Relaxed structures: La2Ni2Sn

In La2Ni2Sn, a fraction x of the Ni atoms was replaced by Pt. Every composition used one cell of 10 atoms with 4 of these sites, and the atoms and the lattice relaxed.

La2Ni2Sn (P2/m), relaxed in r2SCAN (VASP):
{"group": "P2/m", "cell": {"a": 4.171, "b": 3.854, "c": 7.405, "beta": 106.36}, "sites": [["La", "2m", 0.1371, 0, 0.2745], ["Ni", "2n", 0.3032, 0.5, 0.6063], ["Sn", "1e", 0.5, 0.5, 0]]}

La2Ni2Sn (P2/m), relaxed in PBEsol (VASP):
{"group": "P2/m", "cell": {"a": 4.079, "b": 3.812, "c": 7.347, "beta": 106.11}, "sites": [["La", "2m", 0.1377, 0, 0.2753], ["Ni", "2n", 0.3043, 0.5, 0.6086], ["Sn", "1e", 0.5, 0.5, 0]]}

La4Ni3PtSn2 (Cm), relaxed in PBEsol (VASP):
{"group": "Cm", "cell": {"a": 8.272, "b": 7.68, "c": 7.424, "beta": 106.18}, "sites": [["La", "4b", 0.1822, 0.2503, 0.73], ["La", "4b", 0.3182, 0.2489, 0.2726], ["Ni", "2a", 0.0838, 0.5, 0.3839], ["Ni", "2a", 0.1103, 0, 0.3898], ["Ni", "2a", 0.4034, 0, 0.6096], ["Pt", "2a", 0.3996, 0.5, 0.6018], ["Sn", "2a", 0.0026, 0, 0.0102], ["Sn", "2a", 0.4995, 0, 0.9997]]}

La2NiPtSn (Pm), relaxed in r2SCAN (VASP):
{"group": "Pm", "cell": {"a": 4.225, "b": 3.899, "c": 7.616, "beta": 106.1}, "sites": [["La", "1a", 0.1354, 0, 0.2712], ["La", "1a", 0.8685, 0, 0.7369], ["Ni", "1b", 0.6898, 0.5, 0.3793], ["Pt", "1b", 0.301, 0.5, 0.602], ["Sn", "1b", 0.5052, 0.5, 0.0105]]}

La2NiPtSn (Pm), relaxed in PBEsol (VASP):
{"group": "Pm", "cell": {"a": 4.141, "b": 3.862, "c": 7.543, "beta": 105.92}, "sites": [["La", "1a", 0.1363, 0, 0.2724], ["La", "1a", 0.8676, 0, 0.7352], ["Ni", "1b", 0.6885, 0.5, 0.3771], ["Pt", "1b", 0.3031, 0.5, 0.606], ["Sn", "1b", 0.5045, 0.5, 0.0093]]}

La4NiPt3Sn2 (Cm), relaxed in PBEsol (VASP):
{"group": "Cm", "cell": {"a": 8.46, "b": 7.666, "c": 7.636, "beta": 106.09}, "sites": [["La", "4b", 0.1837, 0.255, 0.7344], ["La", "4b", 0.3179, 0.251, 0.2703], ["Ni", "2a", 0.0927, 0, 0.3734], ["Pt", "2a", 0.0955, 0.5, 0.3801], ["Pt", "2a", 0.3874, 0, 0.6116], ["Pt", "2a", 0.4191, 0.5, 0.6172], ["Sn", "2a", 0.0045, 0, 0.0098], ["Sn", "2a", 0.4976, 0, 0.9984]]}

La2Pt2Sn (P2/m), relaxed in r2SCAN (VASP):
{"group": "P2/m", "cell": {"a": 4.329, "b": 3.876, "c": 7.829, "beta": 106.03}, "sites": [["La", "2m", 0.1338, 0, 0.2681], ["Pt", "2n", 0.3129, 0.5, 0.6256], ["Sn", "1e", 0.5, 0.5, 0]]}

La2Pt2Sn (P2/m), relaxed in PBEsol (VASP):
{"group": "P2/m", "cell": {"a": 4.278, "b": 3.827, "c": 7.739, "beta": 106.04}, "sites": [["La", "2m", 0.1345, 0, 0.2684], ["Pt", "2n", 0.3121, 0.5, 0.6246], ["Sn", "1e", 0.5, 0.5, 0]]}
